Relaxed structures: YWB4

In YWB4, one Y atom in 8 was replaced by Sr, Zr or Hf. All runs used one cell of 48 atoms, in which the atoms and the lattice relaxed.

YWB4 (Pbam), relaxed in r2SCAN+SOC:
{"group": "Pbam", "cell": {"a": 6.033, "b": 11.651, "c": 3.617}, "sites": [["B", "4h", 0.024, 0.693, 0.5], ["B", "4h", 0.1138, 0.5472, 0.5], ["B", "4h", 0.1341, 0.9681, 0.5], ["B", "4h", 0.2138, 0.814, 0.5], ["W", "4g", 0.1297, 0.4161, 0], ["Y", "4g", 0.1272, 0.1495, 0]]}

Sr substituting for Y in YWB4 (Pbam), 1 in 8, relaxed in r2SCAN:
48
Lattice="-6.0435 0.004 -3.6244 6.0435 -0.004 -3.6244 0.0077 -11.708 0" pbc="T T T"
B -0.812 -11.341 -5.423
B 2.351 -11.174 -5.432
B -1.299 -9.528 -5.425
B 2.895 -9.454 -5.429
B -0.144 -8.091 -5.417
B 1.734 -8.012 -5.424
B -0.686 -6.396 -5.432
B 2.211 -6.222 -5.432
B -2.203 -5.47 -5.437
B 0.689 -5.295 -5.433
B -1.726 -3.678 -5.439
B 0.144 -3.595 -5.434
B -2.875 -2.264 -5.437
B 1.292 -2.184 -5.433
B -2.333 -0.562 -5.435
B 0.818 -0.397 -5.426
W -2.229 -10.739 -3.624
W 3.808 -10.733 -3.624
Y 0.77 -9.962 -3.624
Sr -5.281 -9.935 -3.624
Y -2.254 -7.606 -3.624
Y 3.794 -7.609 -3.624
W -5.258 -6.818 -3.624
W 0.784 -6.822 -3.624
W -0.781 -4.861 -3.624
W 5.271 -4.87 -3.624
Y -3.783 -4.097 -3.624
Y 2.261 -4.099 -3.624
Y -0.764 -1.754 -3.624
Y 5.287 -1.753 -3.624
W -3.796 -1.006 -3.624
W 2.247 -0.996 -3.624
B -0.812 -11.341 -1.826
B 2.351 -11.174 -1.816
B -1.299 -9.528 -1.824
B 2.895 -9.454 -1.819
B -0.144 -8.091 -1.832
B 1.734 -8.012 -1.825
B -0.686 -6.396 -1.817
B 2.211 -6.222 -1.816
B -2.203 -5.47 -1.811
B 0.689 -5.295 -1.816
B -1.726 -3.678 -1.81
B 0.144 -3.595 -1.814
B -2.875 -2.264 -1.812
B 1.292 -2.184 -1.816
B -2.333 -0.562 -1.814
B 0.818 -0.397 -1.823

Sr substituting for Y in YWB4 (Pbam), 1 in 8, relaxed in PBEsol:
48
Lattice="-6.0175 0.0033 -3.5869 6.0175 -0.0033 -3.5869 0.0063 -11.6585 0" pbc="T T T"
B -0.805 -11.291 -5.367
B 2.336 -11.122 -5.375
B -1.288 -9.482 -5.368
B 2.884 -9.407 -5.373
B -0.141 -8.064 -5.362
B 1.732 -7.985 -5.368
B -0.685 -6.371 -5.376
B 2.205 -6.199 -5.376
B -2.199 -5.445 -5.381
B 0.687 -5.271 -5.377
B -1.725 -3.657 -5.382
B 0.14 -3.575 -5.378
B -2.868 -2.26 -5.38
B 1.281 -2.18 -5.376
B -2.321 -0.562 -5.378
B 0.809 -0.397 -5.369
W -2.217 -10.688 -3.587
W 3.797 -10.684 -3.587
Sr -5.256 -9.895 -3.587
Y 0.766 -9.915 -3.587
Y -2.246 -7.574 -3.587
Y 3.776 -7.576 -3.587
W -5.229 -6.796 -3.587
W 0.786 -6.799 -3.587
W -0.784 -4.836 -3.587
W 5.24 -4.844 -3.587
Y -3.767 -4.08 -3.587
Y 2.252 -4.081 -3.587
Y -0.761 -1.752 -3.587
Y 5.263 -1.75 -3.587
W -3.787 -1.004 -3.587
W 2.232 -0.996 -3.587
B -0.805 -11.291 -1.807
B 2.336 -11.122 -1.798
B -1.288 -9.482 -1.806
B 2.884 -9.407 -1.801
B -0.141 -8.064 -1.812
B 1.732 -7.985 -1.806
B -0.685 -6.371 -1.797
B 2.205 -6.199 -1.797
B -2.199 -5.445 -1.793
B 0.687 -5.271 -1.797
B -1.725 -3.657 -1.792
B 0.14 -3.575 -1.796
B -2.868 -2.26 -1.793
B 1.281 -2.18 -1.797
B -2.321 -0.562 -1.795
B 0.809 -0.397 -1.804

Sr substituting for Y in YWB4 (Pbam), 1 in 8, relaxed in r2SCAN+SOC:
48
Lattice="-6.0427 0.004 -3.6236 6.0427 -0.004 -3.6236 0.0077 -11.7065 0" pbc="T T T"
B -0.813 -11.34 -5.421
B 2.35 -11.172 -5.431
B -1.299 -9.528 -5.424
B 2.895 -9.453 -5.428
B -0.144 -8.091 -5.416
B 1.734 -8.011 -5.423
B -0.686 -6.396 -5.431
B 2.211 -6.222 -5.431
B -2.203 -5.469 -5.436
B 0.689 -5.294 -5.432
B -1.726 -3.677 -5.437
B 0.144 -3.594 -5.433
B -2.875 -2.264 -5.436
B 1.291 -2.183 -5.431
B -2.332 -0.562 -5.434
B 0.818 -0.398 -5.424
W -2.229 -10.738 -3.624
W 3.808 -10.733 -3.624
Y 0.77 -9.961 -3.624
Sr -5.28 -9.934 -3.624
Y -2.254 -7.607 -3.624
Y 3.793 -7.61 -3.624
W -5.257 -6.818 -3.624
W 0.784 -6.822 -3.624
W -0.781 -4.86 -3.624
W 5.27 -4.868 -3.624
Y -3.783 -4.095 -3.624
Y 2.261 -4.097 -3.624
Y -0.764 -1.754 -3.624
Y 5.286 -1.753 -3.624
W -3.795 -1.006 -3.624
W 2.247 -0.996 -3.624
B -0.813 -11.34 -1.826
B 2.35 -11.172 -1.816
B -1.299 -9.528 -1.824
B 2.895 -9.453 -1.819
B -0.144 -8.091 -1.831
B 1.734 -8.011 -1.824
B -0.686 -6.396 -1.816
B 2.211 -6.222 -1.816
B -2.203 -5.469 -1.811
B 0.689 -5.294 -1.815
B -1.726 -3.677 -1.81
B 0.144 -3.594 -1.814
B -2.875 -2.264 -1.811
B 1.291 -2.183 -1.816
B -2.332 -0.562 -1.813
B 0.818 -0.398 -1.823

Zr substituting for Y in YWB4 (Pbam), 1 in 8, relaxed in r2SCAN:
48
Lattice="-6.0092 -0.0052 -3.6091 6.0092 0.0052 -3.6091 -0.0099 -11.6242 0" pbc="T T T"
B -0.809 -11.241 -5.417
B 2.301 -11.058 -5.417
B -1.274 -9.461 -5.421
B 2.851 -9.373 -5.417
B -0.142 -8.073 -5.425
B 1.723 -7.986 -5.42
B -0.688 -6.369 -5.418
B 2.195 -6.194 -5.416
B -2.205 -5.446 -5.413
B 0.683 -5.272 -5.418
B -1.73 -3.654 -5.412
B 0.14 -3.572 -5.414
B -2.865 -2.238 -5.414
B 1.278 -2.157 -5.416
B -2.319 -0.543 -5.415
B 0.798 -0.36 -5.419
W -2.252 -10.63 -3.609
W 3.788 -10.635 -3.609
Zr -5.245 -9.897 -3.609
Y 0.754 -9.873 -3.609
Y -2.247 -7.552 -3.609
Y 3.761 -7.553 -3.609
W -5.237 -6.821 -3.609
W 0.772 -6.802 -3.609
W -0.778 -4.84 -3.609
W 5.227 -4.833 -3.609
Y -3.774 -4.076 -3.609
Y 2.236 -4.073 -3.609
Y -0.768 -1.741 -3.609
Y 5.234 -1.744 -3.609
W -3.802 -0.954 -3.609
W 2.219 -0.964 -3.609
B -0.809 -11.241 -1.801
B 2.301 -11.058 -1.801
B -1.274 -9.461 -1.797
B 2.851 -9.373 -1.802
B -0.142 -8.073 -1.793
B 1.723 -7.986 -1.799
B -0.688 -6.369 -1.8
B 2.195 -6.194 -1.802
B -2.205 -5.446 -1.806
B 0.683 -5.272 -1.8
B -1.73 -3.654 -1.806
B 0.14 -3.572 -1.804
B -2.865 -2.238 -1.804
B 1.278 -2.157 -1.803
B -2.319 -0.543 -1.803
B 0.798 -0.36 -1.799

Zr substituting for Y in YWB4 (Pbam), 1 in 8, relaxed in PBEsol:
48
Lattice="-5.9827 -0.0047 -3.5758 5.9827 0.0047 -3.5758 -0.0091 -11.5794 0" pbc="T T T"
B -0.801 -11.194 -5.369
B 2.291 -11.015 -5.368
B -1.264 -9.421 -5.372
B 2.844 -9.334 -5.366
B -0.136 -8.045 -5.376
B 1.719 -7.958 -5.37
B -0.686 -6.345 -5.368
B 2.19 -6.173 -5.366
B -2.199 -5.42 -5.363
B 0.682 -5.25 -5.368
B -1.727 -3.636 -5.362
B 0.135 -3.554 -5.364
B -2.856 -2.234 -5.364
B 1.268 -2.153 -5.366
B -2.307 -0.542 -5.365
B 0.792 -0.362 -5.37
W -2.234 -10.584 -3.576
W 3.775 -10.59 -3.576
Zr -5.227 -9.856 -3.576
Y 0.751 -9.835 -3.576
Y -2.237 -7.526 -3.576
Y 3.743 -7.526 -3.576
W -5.209 -6.798 -3.576
W 0.773 -6.781 -3.576
W -0.779 -4.816 -3.576
W 5.2 -4.809 -3.576
Y -3.755 -4.058 -3.576
Y 2.228 -4.054 -3.576
Y -0.764 -1.736 -3.576
Y 5.212 -1.739 -3.576
W -3.787 -0.958 -3.576
W 2.204 -0.966 -3.576
B -0.801 -11.194 -1.783
B 2.291 -11.015 -1.784
B -1.264 -9.421 -1.78
B 2.844 -9.334 -1.785
B -0.136 -8.045 -1.776
B 1.719 -7.958 -1.782
B -0.686 -6.345 -1.784
B 2.19 -6.173 -1.785
B -2.199 -5.42 -1.788
B 0.682 -5.25 -1.784
B -1.727 -3.636 -1.789
B 0.135 -3.554 -1.788
B -2.856 -2.234 -1.788
B 1.268 -2.153 -1.786
B -2.307 -0.542 -1.786
B 0.792 -0.362 -1.782

Zr substituting for Y in YWB4 (Pbam), 1 in 8, relaxed in r2SCAN+SOC:
48
Lattice="-6.0104 -0.0051 -3.6069 6.0104 0.0051 -3.6069 -0.0098 -11.6265 0" pbc="T T T"
B -0.809 -11.244 -5.414
B 2.301 -11.06 -5.413
B -1.274 -9.463 -5.418
B 2.851 -9.374 -5.413
B -0.143 -8.075 -5.422
B 1.723 -7.987 -5.416
B -0.688 -6.37 -5.415
B 2.196 -6.195 -5.413
B -2.205 -5.447 -5.409
B 0.684 -5.273 -5.414
B -1.73 -3.655 -5.409
B 0.141 -3.572 -5.411
B -2.866 -2.239 -5.41
B 1.278 -2.157 -5.413
B -2.32 -0.543 -5.412
B 0.798 -0.36 -5.415
W -2.252 -10.632 -3.607
W 3.789 -10.636 -3.607
Zr -5.246 -9.899 -3.607
Y 0.754 -9.876 -3.607
Y -2.247 -7.554 -3.607
Y 3.761 -7.555 -3.607
W -5.237 -6.823 -3.607
W 0.773 -6.804 -3.607
W -0.778 -4.84 -3.607
W 5.228 -4.833 -3.607
Y -3.774 -4.078 -3.607
Y 2.237 -4.074 -3.607
Y -0.768 -1.741 -3.607
Y 5.235 -1.744 -3.607
W -3.803 -0.955 -3.607
W 2.219 -0.966 -3.607
B -0.809 -11.244 -1.799
B 2.301 -11.06 -1.8
B -1.274 -9.463 -1.796
B 2.851 -9.374 -1.801
B -0.143 -8.075 -1.792
B 1.723 -7.987 -1.798
B -0.688 -6.37 -1.799
B 2.196 -6.195 -1.801
B -2.205 -5.447 -1.805
B 0.684 -5.273 -1.799
B -1.73 -3.655 -1.805
B 0.141 -3.572 -1.803
B -2.866 -2.239 -1.803
B 1.278 -2.157 -1.801
B -2.32 -0.543 -1.802
B 0.798 -0.36 -1.799

Hf substituting for Y in YWB4 (Pbam), 1 in 8, relaxed in r2SCAN:
48
Lattice="-6.0053 -0.0064 -3.6083 6.0053 0.0064 -3.6083 -0.0123 -11.6187 0" pbc="T T T"
B -0.81 -11.233 -5.421
B 2.294 -11.048 -5.419
B -1.273 -9.458 -5.423
B 2.846 -9.367 -5.417
B -0.141 -8.074 -5.429
B 1.72 -7.984 -5.421
B -0.687 -6.368 -5.419
B 2.193 -6.192 -5.416
B -2.204 -5.445 -5.412
B 0.682 -5.271 -5.417
B -1.73 -3.653 -5.411
B 0.139 -3.57 -5.413
B -2.864 -2.236 -5.412
B 1.276 -2.153 -5.416
B -2.32 -0.54 -5.414
B 0.796 -0.355 -5.421
W -2.252 -10.622 -3.608
W 3.783 -10.626 -3.608
Hf -5.241 -9.898 -3.608
Y 0.752 -9.868 -3.608
Y -2.246 -7.55 -3.608
Y 3.756 -7.549 -3.608
W -5.234 -6.823 -3.608
W 0.771 -6.802 -3.608
W -0.778 -4.839 -3.608
W 5.222 -4.83 -3.608
Y -3.772 -4.075 -3.608
Y 2.234 -4.07 -3.608
Y -0.769 -1.74 -3.608
Y 5.228 -1.743 -3.608
W -3.801 -0.952 -3.608
W 2.215 -0.962 -3.608
B -0.81 -11.233 -1.796
B 2.294 -11.048 -1.798
B -1.273 -9.458 -1.793
B 2.846 -9.367 -1.799
B -0.141 -8.074 -1.788
B 1.72 -7.984 -1.796
B -0.687 -6.368 -1.798
B 2.193 -6.192 -1.8
B -2.204 -5.445 -1.805
B 0.682 -5.271 -1.799
B -1.73 -3.653 -1.806
B 0.139 -3.57 -1.803
B -2.864 -2.236 -1.804
B 1.276 -2.153 -1.801
B -2.32 -0.54 -1.802
B 0.796 -0.355 -1.795

Hf substituting for Y in YWB4 (Pbam), 1 in 8, relaxed in PBEsol:
48
Lattice="-5.9808 -0.0057 -3.5739 5.9808 0.0057 -3.5739 -0.011 -11.5753 0" pbc="T T T"
B -0.802 -11.188 -5.37
B 2.285 -11.006 -5.368
B -1.263 -9.42 -5.372
B 2.841 -9.329 -5.365
B -0.134 -8.047 -5.378
B 1.718 -7.957 -5.369
B -0.687 -6.346 -5.366
B 2.188 -6.172 -5.364
B -2.199 -5.42 -5.36
B 0.681 -5.249 -5.365
B -1.727 -3.635 -5.359
B 0.135 -3.552 -5.362
B -2.856 -2.232 -5.36
B 1.266 -2.15 -5.364
B -2.308 -0.54 -5.363
B 0.79 -0.358 -5.37
W -2.234 -10.578 -3.574
W 3.771 -10.583 -3.574
Hf -5.227 -9.854 -3.574
Y 0.75 -9.831 -3.574
Y -2.237 -7.524 -3.574
Y 3.74 -7.523 -3.574
W -5.208 -6.799 -3.574
W 0.772 -6.782 -3.574
W -0.779 -4.815 -3.574
W 5.197 -4.808 -3.574
Y -3.755 -4.057 -3.574
Y 2.226 -4.052 -3.574
Y -0.764 -1.736 -3.574
Y 5.21 -1.738 -3.574
W -3.786 -0.956 -3.574
W 2.202 -0.965 -3.574
B -0.802 -11.188 -1.778
B 2.285 -11.006 -1.78
B -1.263 -9.42 -1.776
B 2.841 -9.329 -1.783
B -0.134 -8.047 -1.77
B 1.718 -7.957 -1.779
B -0.687 -6.346 -1.782
B 2.188 -6.172 -1.784
B -2.199 -5.42 -1.788
B 0.681 -5.249 -1.783
B -1.727 -3.635 -1.789
B 0.135 -3.552 -1.786
B -2.856 -2.232 -1.787
B 1.266 -2.15 -1.784
B -2.308 -0.54 -1.785
B 0.79 -0.358 -1.778

Hf substituting for Y in YWB4 (Pbam), 1 in 8, relaxed in r2SCAN+SOC:
48
Lattice="-6.0064 -0.0064 -3.6053 6.0064 0.0064 -3.6053 -0.0123 -11.6185 0" pbc="T T T"
B -0.81 -11.233 -5.417
B 2.294 -11.047 -5.414
B -1.272 -9.458 -5.419
B 2.846 -9.366 -5.413
B -0.141 -8.075 -5.425
B 1.721 -7.985 -5.416
B -0.688 -6.369 -5.414
B 2.194 -6.192 -5.411
B -2.205 -5.445 -5.407
B 0.683 -5.27 -5.413
B -1.73 -3.653 -5.406
B 0.139 -3.57 -5.409
B -2.865 -2.236 -5.408
B 1.276 -2.154 -5.411
B -2.32 -0.54 -5.41
B 0.795 -0.355 -5.417
W -2.252 -10.622 -3.605
W 3.784 -10.626 -3.605
Hf -5.242 -9.898 -3.605
Y 0.752 -9.868 -3.605
Y -2.246 -7.55 -3.605
Y 3.757 -7.549 -3.605
W -5.234 -6.823 -3.605
W 0.771 -6.802 -3.605
W -0.778 -4.838 -3.605
W 5.223 -4.83 -3.605
Y -3.773 -4.076 -3.605
Y 2.235 -4.07 -3.605
Y -0.768 -1.739 -3.605
Y 5.23 -1.742 -3.605
W -3.801 -0.953 -3.605
W 2.216 -0.962 -3.605
B -0.81 -11.233 -1.794
B 2.294 -11.047 -1.796
B -1.272 -9.458 -1.792
B 2.846 -9.366 -1.797
B -0.141 -8.075 -1.786
B 1.721 -7.985 -1.794
B -0.688 -6.369 -1.796
B 2.194 -6.192 -1.799
B -2.205 -5.445 -1.804
B 0.683 -5.27 -1.798
B -1.73 -3.653 -1.804
B 0.139 -3.57 -1.802
B -2.865 -2.236 -1.803
B 1.276 -2.154 -1.799
B -2.32 -0.54 -1.801
B 0.795 -0.355 -1.793
